Relaxed structures: Si2STeSe2

In Si2STeSe2, every Si atom was replaced by Ge or Sn. Each began in the structure of Si2STeSe2, and the atoms and the lattice relaxed within its symmetry.

Si2STeSe2 (Cm), relaxed in optPBE-vdW (VASP):
{"group": "Cm", "cell": {"a": 11.846, "b": 5.965, "c": 6.062, "beta": 118.96}, "sites": [["S", "2a", 0.3924, 0.5, 0.707], ["Se", "2a", 0.1094, 0.5, 0.8748], ["Se", "2a", 0.3736, 0, 0.0773], ["Si", "4b", 0.4986, 0.2496, 0.9947], ["Te", "2a", 0.1331, 0, 0.3685]]}

Si2STeSe2 (Cm), relaxed in HSE06+D3(BJ) (our DFT code):
{"group": "Cm", "cell": {"a": 11.29, "b": 5.805, "c": 5.751, "beta": 119.03}, "sites": [["S", "2a", 0.1128, 0, 0.3086], ["Se", "2a", 0.1277, 0.5, 0.9122], ["Se", "2a", 0.3864, 0, 0.1291], ["Si", "4b", 0.0018, 0.2506, 0.0069], ["Te", "2a", 0.3639, 0.5, 0.6194]]}

Si2STeSe2 (Cm), relaxed in LDA (CP2K):
{"group": "Cm", "cell": {"a": 10.969, "b": 5.838, "c": 6.033, "beta": 120.96}, "sites": [["S", "2a", 0.3874, 0.5, 0.6959], ["Se", "2a", 0.1181, 0.5, 0.882], ["Se", "2a", 0.3662, 0, 0.0753], ["Si", "4b", 0.4983, 0.2497, 0.9933], ["Te", "2a", 0.1372, 0, 0.377]]}

Ge2STeSe2 (Cm), relaxed in r2SCAN+D3(BJ) (our DFT code):
{"group": "Cm", "cell": {"a": 11.149, "b": 6.156, "c": 6.352, "beta": 122.47}, "sites": [["Ge", "4b", 0.4995, 0.2498, 0.9955], ["S", "2a", 0.3836, 0.5, 0.6935], ["Se", "2a", 0.1223, 0.5, 0.8924], ["Se", "2a", 0.3617, 0, 0.0643], ["Te", "2a", 0.1389, 0, 0.3757]]}

Ge2STeSe2 (Cm), relaxed in r2SCAN+rVV10 (our DFT code):
{"group": "Cm", "cell": {"a": 11.065, "b": 6.156, "c": 6.383, "beta": 122.9}, "sites": [["Ge", "4b", 0.0004, 0.2501, 0.0046], ["S", "2a", 0.1174, 0, 0.3079], ["Se", "2a", 0.1398, 0.5, 0.9373], ["Se", "2a", 0.3759, 0, 0.1052], ["Te", "2a", 0.3605, 0.5, 0.6234]]}

Ge2STeSe2 (Cm), relaxed in HSE06+D3(BJ) (our DFT code):
{"group": "Cm", "cell": {"a": 10.914, "b": 6.093, "c": 6.048, "beta": 121.92}, "sites": [["Ge", "4b", 0.0008, 0.2502, 0.0062], ["S", "2a", 0.1206, 0, 0.3209], ["Se", "2a", 0.1363, 0.5, 0.9197], ["Se", "2a", 0.3769, 0, 0.1182], ["Te", "2a", 0.359, 0.5, 0.6119]]}

Ge2STeSe2 (Cm), relaxed in LDA (CP2K):
{"group": "Cm", "cell": {"a": 10.779, "b": 6.073, "c": 6.13, "beta": 122.31}, "sites": [["Ge", "4b", 0.4993, 0.25, 0.9938], ["S", "2a", 0.3798, 0.5, 0.6816], ["Se", "2a", 0.1265, 0.5, 0.8868], ["Se", "2a", 0.3592, 0, 0.0722], ["Te", "2a", 0.1415, 0, 0.3887]]}

Sn2STeSe2 (Cm), unstable to distortion according to a learned potential, relaxed in r2SCAN+D3(BJ) (our DFT code):
{"group": "Cm", "cell": {"a": 11.338, "b": 6.67, "c": 6.489, "beta": 122.67}, "sites": [["S", "2a", 0.376, 0.5, 0.6735], ["Se", "2a", 0.1305, 0.5, 0.8899], ["Se", "2a", 0.3562, 0, 0.0707], ["Sn", "4b", 0.0001, 0.25, 0.9952], ["Te", "2a", 0.1427, 0, 0.3924]]}

Sn2STeSe2 (Cm), unstable to distortion according to a learned potential, relaxed in rVV10 (our DFT code):
{"group": "Cm", "cell": {"a": 11.353, "b": 6.759, "c": 6.226, "beta": 121.45}, "sites": [["S", "2a", 0.3705, 0.5, 0.6568], ["Se", "2a", 0.1317, 0.5, 0.8725], ["Se", "2a", 0.3559, 0, 0.0872], ["Sn", "4b", 0.0003, 0.2499, 0.9939], ["Te", "2a", 0.1469, 0, 0.4125]]}

Sn2STeSe2 (Cm), unstable to distortion according to a learned potential, relaxed in optPBE-vdW (VASP):
{"group": "Cm", "cell": {"a": 11.79, "b": 6.778, "c": 6.336, "beta": 120.85}, "sites": [["S", "2a", 0.123, 0, 0.3287], ["Se", "2a", 0.14, 0.5, 0.9196], ["Se", "2a", 0.3749, 0, 0.1248], ["Sn", "4b", 0.4999, 0.2499, 0.0044], ["Te", "2a", 0.3567, 0.5, 0.6012]]}

Sn2STeSe2 (Cm), unstable to distortion according to a learned potential, relaxed in r2SCAN+rVV10 (our DFT code):
{"group": "Cm", "cell": {"a": 11.237, "b": 6.668, "c": 6.521, "beta": 123.18}, "sites": [["S", "2a", 0.3746, 0.5, 0.6717], ["Se", "2a", 0.1324, 0.5, 0.8921], ["Se", "2a", 0.3546, 0, 0.0693], ["Sn", "4b", 0.0002, 0.2499, 0.9951], ["Te", "2a", 0.1434, 0, 0.3937]]}

Sn2STeSe2 (Cm), unstable to distortion according to a learned potential, relaxed in HSE06+D3(BJ) (our DFT code):
{"group": "Cm", "cell": {"a": 11.043, "b": 6.59, "c": 6.147, "beta": 122.19}, "sites": [["S", "2a", 0.3712, 0.5, 0.6563], ["Se", "2a", 0.1316, 0.5, 0.8775], ["Se", "2a", 0.3588, 0, 0.0903], ["Sn", "4b", 0.4997, 0.2499, 0.9929], ["Te", "2a", 0.1447, 0, 0.4071]]}

Sn2STeSe2 (Cm), unstable to distortion according to a learned potential, relaxed in LDA (CP2K):
{"group": "Cm", "cell": {"a": 11.059, "b": 6.584, "c": 6.2, "beta": 121.9}, "sites": [["S", "2a", 0.3724, 0.5, 0.6622], ["Se", "2a", 0.1323, 0.5, 0.8801], ["Se", "2a", 0.3558, 0, 0.0818], ["Sn", "4b", 0.0001, 0.2501, 0.994], ["Te", "2a", 0.145, 0, 0.4048]]}

Ge2STeSe2 (Cm), held on the lattice of Si2STeSe2, relaxed in r2SCAN+D3(BJ) (our DFT code):
{"group": "Cm", "cell": {"a": 11.551, "b": 5.86, "c": 6.018, "beta": 119.46}, "sites": [["Ge", "4b", 0.4993, 0.2499, 0.9956], ["S", "2a", 0.3829, 0.5, 0.685], ["Se", "2a", 0.1192, 0.5, 0.8748], ["Se", "2a", 0.3649, 0, 0.0788], ["Te", "2a", 0.1399, 0, 0.387]]}

Ge2STeSe2 (Cm), held on the lattice of Si2STeSe2, relaxed in rVV10 (our DFT code):
{"group": "Cm", "cell": {"a": 11.43, "b": 5.945, "c": 5.986, "beta": 119.63}, "sites": [["Ge", "4b", 0.4995, 0.2502, 0.9946], ["S", "2a", 0.3777, 0.5, 0.673], ["Se", "2a", 0.1245, 0.5, 0.8701], ["Se", "2a", 0.3603, 0, 0.083], ["Te", "2a", 0.1441, 0, 0.4017]]}

Ge2STeSe2 (Cm), held on the lattice of Si2STeSe2, relaxed in r2SCAN+rVV10 (our DFT code):
{"group": "Cm", "cell": {"a": 11.468, "b": 5.868, "c": 6.062, "beta": 119.91}, "sites": [["Ge", "4b", 0.4994, 0.25, 0.9955], ["S", "2a", 0.3821, 0.5, 0.6844], ["Se", "2a", 0.1206, 0.5, 0.8773], ["Se", "2a", 0.3636, 0, 0.0768], ["Te", "2a", 0.1404, 0, 0.3873]]}

Ge2STeSe2 (Cm), held on the lattice of Si2STeSe2, relaxed in HSE06+D3(BJ) (our DFT code):
{"group": "Cm", "cell": {"a": 11.267, "b": 5.807, "c": 5.772, "beta": 119.21}, "sites": [["Ge", "4b", 0.0011, 0.2501, 0.006], ["S", "2a", 0.1211, 0, 0.3289], ["Se", "2a", 0.1355, 0.5, 0.9094], ["Se", "2a", 0.378, 0, 0.1313], ["Te", "2a", 0.3578, 0.5, 0.6014]]}

Ge2STeSe2 (Cm), held on the lattice of Si2STeSe2, relaxed in LDA (CP2K):
{"group": "Cm", "cell": {"a": 10.985, "b": 5.838, "c": 6.02, "beta": 120.89}, "sites": [["Ge", "4b", 0.4994, 0.2501, 0.9942], ["S", "2a", 0.3784, 0.5, 0.6774], ["Se", "2a", 0.1268, 0.5, 0.8809], ["Se", "2a", 0.3582, 0, 0.075], ["Te", "2a", 0.1434, 0, 0.3953]]}
